Relaxed structures: LiZnC12

In LiZnC12, every Zn atom was replaced by In or Hg. Each began in the structure of LiZnC12, and the atoms and the lattice relaxed within its symmetry.

LiZnC12 (P6/mmm), relaxed in PBEsol (VASP):
{"group": "P6/mmm", "cell": {"a": 4.285, "c": 10.307}, "sites": [["C", "12n", 0, 0.3333, 0.3185], ["Li", "1b", 0, 0, 0.5], ["Zn", "1a", 0, 0, 0]]}

LiZnC12 (P6/mmm), relaxed in PBE (GPAW) (doubtful: it relaxed to a cell whose proportions differ from the given one's by over 8%):
{"group": "P6/mmm", "cell": {"a": 4.298, "c": 11.351}, "sites": [["C", "12n", 0, 0.3333, 0.3309], ["Li", "1b", 0, 0, 0.5], ["Zn", "1a", 0, 0, 0]]}

LiZnC12 (P6/mmm), relaxed in r2SCAN (VASP):
{"group": "P6/mmm", "cell": {"a": 4.281, "c": 10.536}, "sites": [["C", "12n", 0, 0.3333, 0.3222], ["Li", "1b", 0, 0, 0.5], ["Zn", "1a", 0, 0, 0]]}

LiInC12 (P6/mmm), unstable to distortion according to a learned potential, relaxed in PBEsol (VASP):
{"group": "P6/mmm", "cell": {"a": 4.285, "c": 9.928}, "sites": [["C", "12n", 0, 0.3334, 0.3129], ["In", "1a", 0, 0, 0], ["Li", "1b", 0, 0, 0.5]]}

LiInC12 (P6/mmm), unstable to distortion according to a learned potential, relaxed in PBE (GPAW) (doubtful: it relaxed to a cell whose proportions differ from the given one's by over 8%):
{"group": "P6/mmm", "cell": {"a": 4.295, "c": 10.847}, "sites": [["C", "12n", 0, 0.3333, 0.3235], ["In", "1a", 0, 0, 0], ["Li", "1b", 0, 0, 0.5]]}

LiInC12 (P6/mmm), unstable to distortion according to a learned potential, relaxed in r2SCAN (VASP):
{"group": "P6/mmm", "cell": {"a": 4.278, "c": 10.306}, "sites": [["C", "12n", 0, 0.3334, 0.3191], ["In", "1a", 0, 0, 0], ["Li", "1b", 0, 0, 0.5]]}

LiHgC12 (P6/mmm), relaxed in PBEsol (VASP) (doubtful):
{"group": "P6/mmm", "cell": {"a": 4.285, "c": 10.558}, "sites": [["C", "12n", 0, 0.3333, 0.323], ["Hg", "1a", 0, 0, 0], ["Li", "1b", 0, 0, 0.5]]}

LiHgC12 (P6/mmm), relaxed in PBE (GPAW) (doubtful: it relaxed to a cell whose proportions differ from the given one's by over 8%):
{"group": "P6/mmm", "cell": {"a": 4.299, "c": 11.661}, "sites": [["C", "12n", 0, 0.3333, 0.3354], ["Hg", "1a", 0, 0, 0], ["Li", "1b", 0, 0, 0.5]]}

LiHgC12 (P6/mmm), relaxed in r2SCAN (VASP):
{"group": "P6/mmm", "cell": {"a": 4.281, "c": 10.591}, "sites": [["C", "12n", 0, 0.3333, 0.3231], ["Hg", "1a", 0, 0, 0], ["Li", "1b", 0, 0, 0.5]]}

LiHgC12 (P6/mmm), held on the lattice of LiZnC12, relaxed in PBEsol (VASP) (doubtful):
{"group": "P6/mmm", "cell": {"a": 4.285, "c": 10.306}, "sites": [["C", "12n", 0, 0.3333, 0.3197], ["Hg", "1a", 0, 0, 0], ["Li", "1b", 0, 0, 0.5]]}

LiHgC12 (P6/mmm), held on the lattice of LiZnC12, relaxed in PBE (GPAW) (doubtful: it relaxed to a cell whose proportions differ from the given one's by over 8%):
{"group": "P6/mmm", "cell": {"a": 4.298, "c": 11.406}, "sites": [["C", "12n", 0, 0.3333, 0.332], ["Hg", "1a", 0, 0, 0], ["Li", "1b", 0, 0, 0.5]]}

LiHgC12 (P6/mmm), held on the lattice of LiZnC12, relaxed in r2SCAN (VASP):
{"group": "P6/mmm", "cell": {"a": 4.281, "c": 10.536}, "sites": [["C", "12n", 0, 0.3333, 0.3225], ["Hg", "1a", 0, 0, 0], ["Li", "1b", 0, 0, 0.5]]}
